B2Al4PAs5 (Cm)

B2Al4PAs5 was derived from Ga2Al4PAs5 (Cm; itself made from AlAs by substitution) by replacing Ga by B.

Structure relaxed by PBEsol in the program VASP. Also run on that structure: the hybrid HSE06@PBE (GPAW) and r2SCAN (GPAW). Relaxed separately: the machine-learned potential MACE-MPA-0.

Computing times, on virtual CPUs of a shared server
Method | k-points | One run
PBEsol (VASP) | 6×6×3 | not given
r2SCAN (GPAW) | 6×6×3 | 5 min on 4 CPUs
HSE06@PBE (GPAW) | 3×3×2 | 1.8 min on 2 CPUs
MACE-MPA-0 | n/a | under 1 s on 1 CPU
One run is the wall time to compute the 12-atom cell from scratch, at fixed geometry with those k-points, plus any analysis of its bands, orbitals and charges, which differs between methods.

The formation energy's elemental references include orthorhombic P.

{"space_group": "Cm (No. 8)", "abc_angstrom": [14.158, 3.712, 9.034], "angles": [90, 105.11, 90], "sites": [["Al", "2a", 0.5567, 0, 0.097], ["Al", "2a", 0.9352, 0, 0.3887], ["Al", "2a", 0.2273, 0, 0.4456], ["Al", "2a", 0.6047, 0, 0.7333], ["P", "2a", 0.4653, 0, 0.8385], ["B", "2a", 0.8873, 0, 0.7932], ["B", "2a", 0.2858, 0, 0.047], ["As", "2a", 0.4183, 0, 0.2148], ["As", "2a", 0.8273, 0, 0.5552], ["As", "2a", 0.0938, 0, 0.5631], ["As", "2a", 0.7743, 0, 0.9139], ["As", "2a", 0.172, 0, 0.1618]]}

At 0 K, MACE-MPA-0 finds no imaginary vibration in a supercell of 24 atoms.

Band gap (eV): PBEsol gives 0.21, HSE06@PBE gives 1.01, r2SCAN gives 0.51
Formation energy (eV/atom): PBEsol gives −0.156, MACE-MPA-0 gives −0.176
Volume per atom (Å³): PBEsol gives 19.10, MACE-MPA-0 gives 19.68
Bulk modulus (GPa): MACE-MPA-0 gives 77

The PBEsol gap is so narrow that the bands may be crossed or inverted.